Relaxed structures: MnBi2GeS6

One point defect at a time was put into MnBi2GeS6: S vacancy (2-fold site); Bi vacancy (site 1 of 2); Mn-on-Bi antisite (site 2 of 2). The perfect cell has 30 atoms. Its lattice was held, and the atoms relaxed.

MnBi2GeS6 (R3), spin-polarized, not the ground state, relaxed in r2SCAN:
{"group": "R3", "cell": {"a": 6.702, "c": 17.54}, "sites": [["Bi", "3a", 0, 0, 0.0005], ["Bi", "3a", 0, 0, 0.5141], ["Ge", "3a", 0, 0, 0.7916], ["Mn", "3a", 0, 0, 0.3095], ["S", "9b", 0.0238, 0.4149, 0.0649], ["S", "9b", 0.0759, 0.7332, 0.9031]]}

MnBi2GeS6 (R3), spin-polarized, not the ground state, relaxed in PBEsol:
{"group": "R3", "cell": {"a": 6.629, "c": 17.08}, "sites": [["Bi", "3a", 0, 0, 0.4823], ["Bi", "3a", 0, 0, 0.9943], ["Ge", "3a", 0, 0, 0.2056], ["Mn", "3a", 0, 0, 0.6924], ["S", "9b", 0.013, 0.5977, 0.4312], ["S", "9b", 0.0859, 0.365, 0.2707]]}

A neutral S vacancy (2-fold site) in MnBi2GeS6 (R3), 30-atom cell, spin-polarized, not the ground state, relaxed in r2SCAN (doubtful: the cells may differ in a second way, such as a distortion that only some of them made, so their differences needn't come from the stated change):
29
Lattice="-3.3509 5.8039 0 3.3509 5.8039 0 0 0 -17.5397" pbc="T T T"
Bi -3.282 5.88 -17.392
S -1.261 2.445 -16.326
S -0.554 5.848 -16.336
S -1.287 9.334 -16.298
Ge 0.093 7.785 -15.135
Bi 0.09 3.936 -14.456
S 1.248 6.37 -13.489
S -1.856 7.463 -13.486
S 0.722 9.624 -13.432
Mn 0.017 0.11 -12.318
Bi -0.015 7.898 -11.576
S 1.896 4.416 -10.746
S -0.615 1.899 -10.516
S -1.509 5.41 -10.456
Ge 0.015 3.866 -9.426
Bi -0.02 11.49 -8.682
S -1.891 7.737 -7.571
S 1.069 9.002 -7.619
Bi -0.147 3.551 -6.094
Mn -0.142 7.76 -6.037
S 1.953 7.399 -4.888
S -1.058 6.068 -4.648
S -0.899 9.566 -4.579
Ge 0.012 11.489 -3.377
Bi -0.084 7.753 -2.689
S 0.727 1.926 -1.745
S -2.073 4.309 -1.717
S 1.467 5.565 -1.689
Mn 0.068 3.943 -0.547

A neutral S vacancy (2-fold site) in MnBi2GeS6 (R3), 30-atom cell, spin-polarized, not the ground state, relaxed in PBEsol:
29
Lattice="-3.3144 5.7407 0 3.3144 5.7407 0 0 0 -17.08" pbc="T T T"
Bi 0.049 0.089 -16.9
S -1.135 2.504 -16.015
S 1.916 3.551 -16.018
S -0.564 5.661 -16.002
Ge 0.077 7.745 -14.844
Bi 0.117 3.9 -13.976
S 1.474 6.247 -13.118
S -1.938 7.231 -13.103
S 0.701 9.657 -13.016
Mn 0.032 0.069 -11.845
Bi 0.01 7.736 -11.32
S 1.95 4.326 -10.442
S -0.658 1.756 -10.25
S -1.553 5.381 -10.174
Ge 0.003 3.737 -9.18
Bi -0.045 11.266 -8.302
S 1.11 8.888 -7.479
S -1.897 7.708 -7.412
Mn -0.155 7.717 -5.94
Bi -0.102 3.585 -5.81
S 1.86 7.332 -4.763
S -1.032 6.036 -4.581
S -0.887 9.467 -4.533
Ge -3.281 5.71 -3.357
Bi -0.058 7.697 -2.547
S 0.652 2.029 -1.69
S -1.965 4.275 -1.671
S 1.354 5.437 -1.63
Mn 0.044 3.929 -0.451

A neutral Bi vacancy (site 1 of 2) in MnBi2GeS6 (R3), 30-atom cell, spin-polarized, not the ground state, relaxed in r2SCAN (doubtful: the cells may differ in a second way, such as a distortion that only some of them made, so their differences needn't come from the stated change):
29
Lattice="-3.3509 5.8039 0 3.3509 5.8039 0 0 0 -17.5397" pbc="T T T"
S -1.056 2.222 -16.413
S 1.955 3.779 -16.413
S -0.899 5.607 -16.413
Ge 0 7.739 -15.344
Bi 0 3.869 -14.466
S 1.307 6.288 -13.604
S -1.91 7.332 -13.604
S 0.603 9.595 -13.604
Mn 0 0 -12.344
Bi 0 7.739 -11.759
S -0.596 1.895 -10.6
S 2.008 4.34 -10.6
S -1.411 5.373 -10.6
Ge 0 3.869 -9.446
Bi 0 0 -8.679
S 1.307 2.387 -7.712
S -1.937 3.479 -7.712
S 0.631 5.742 -7.712
Mn 0 7.739 -6.381
Bi 0 3.869 -5.813
S -1.271 6.354 -4.997
S 1.835 7.331 -4.997
S -0.564 9.531 -4.997
Bi 0 7.739 -3.117
S 0.569 2.016 -1.664
S -1.89 4.303 -1.664
S 1.321 5.289 -1.664
Ge 0 0 -0.778
Mn 0 3.869 -0.289

A neutral Bi vacancy (site 1 of 2) in MnBi2GeS6 (R3), 30-atom cell, spin-polarized, not the ground state, relaxed in PBEsol:
29
Lattice="-3.3144 5.7407 0 3.3144 5.7407 0 0 0 -17.08" pbc="T T T"
S -1.018 2.188 -16.063
S 1.929 3.765 -16.063
S -0.911 5.528 -16.063
Ge 0 7.654 -15.093
Bi 0 3.827 -14.074
S 1.407 6.169 -13.172
S -1.99 7.178 -13.172
S 0.583 9.616 -13.172
Mn 0 0 -11.921
Bi 0 7.654 -11.395
S -0.634 1.723 -10.389
S 2.139 4.331 -10.389
S -1.506 5.428 -10.389
Ge 0 3.827 -9.235
Bi 0 0 -8.291
S 0.592 5.76 -7.527
S -1.936 8.089 -7.527
S 1.344 9.114 -7.527
Mn 0 7.654 -6.2
Bi 0 3.827 -5.631
S -1.23 6.258 -4.838
S 1.824 7.287 -4.838
S -0.594 9.418 -4.838
Bi 0 7.654 -2.905
S 0.549 2.009 -1.676
S -1.85 4.261 -1.676
S 1.3 5.212 -1.676
Ge 0 0 -0.629
Mn 0 3.827 -0.383

A neutral Mn-on-Bi antisite (site 2 of 2) in MnBi2GeS6 (R3), 30-atom cell, spin-polarized, not the ground state, relaxed in r2SCAN (doubtful: the cells may differ in a second way, such as a distortion that only some of them made, so their differences needn't come from the stated change):
30
Lattice="-3.3509 5.8039 0 3.3509 5.8039 0 0 0 -17.5397" pbc="T T T"
S -1.224 2.402 -16.359
S 1.882 3.543 -16.359
S -0.658 5.663 -16.359
Ge 0 7.739 -15.37
Bi 0 3.869 -14.301
S 1.423 6.149 -13.271
S -2.088 7.301 -13.271
S 0.665 9.766 -13.271
Mn 0 0 -11.966
Bi 0 7.739 -11.589
S -0.729 1.789 -10.366
S 2.165 4.278 -10.366
S -1.437 5.54 -10.366
Ge 0 3.869 -9.238
Mn 0 0 -8.708
S 1.064 2.184 -7.683
S -1.992 3.791 -7.683
S 0.928 5.634 -7.683
Mn 0 7.739 -6.598
Bi 0 3.869 -5.791
S -1.284 6.291 -4.826
S 1.896 7.35 -4.826
S -0.611 9.575 -4.826
Ge 0 0 -3.777
Bi 0 7.739 -2.832
S 0.654 2.002 -1.712
S -1.944 4.237 -1.712
S 1.29 5.369 -1.712
Mn 0 3.869 -0.421
Bi 0 0 -0.048

A neutral Mn-on-Bi antisite (site 2 of 2) in MnBi2GeS6 (R3), 30-atom cell, spin-polarized, not the ground state, relaxed in PBEsol:
30
Lattice="-3.3144 5.7407 0 3.3144 5.7407 0 0 0 -17.08" pbc="T T T"
Bi 0 0 -17.039
S -1.189 2.398 -15.995
S 1.833 3.512 -15.995
S -0.644 5.572 -15.995
Ge 0 7.654 -14.891
Bi 0 3.827 -13.928
S 1.426 6.081 -12.91
S -2.075 7.206 -12.91
S 0.649 9.675 -12.91
Mn 0 0 -11.636
Bi 0 7.654 -11.22
S -0.712 1.651 -10.081
S 2.241 4.299 -10.081
S -1.529 5.532 -10.081
Ge 0 3.827 -8.925
Mn 0 0 -8.587
S 1.074 1.945 -7.509
S -2.166 3.838 -7.509
S 1.093 5.698 -7.509
Mn 0 7.654 -6.386
Bi 0 3.827 -5.608
S -1.183 6.188 -4.732
S 1.861 7.363 -4.732
S -0.678 9.412 -4.732
Ge 0 0 -3.594
Bi 0 7.654 -2.68
S 0.62 1.99 -1.7
S -1.901 4.209 -1.7
S 1.281 5.282 -1.7
Mn 0 3.827 -0.455
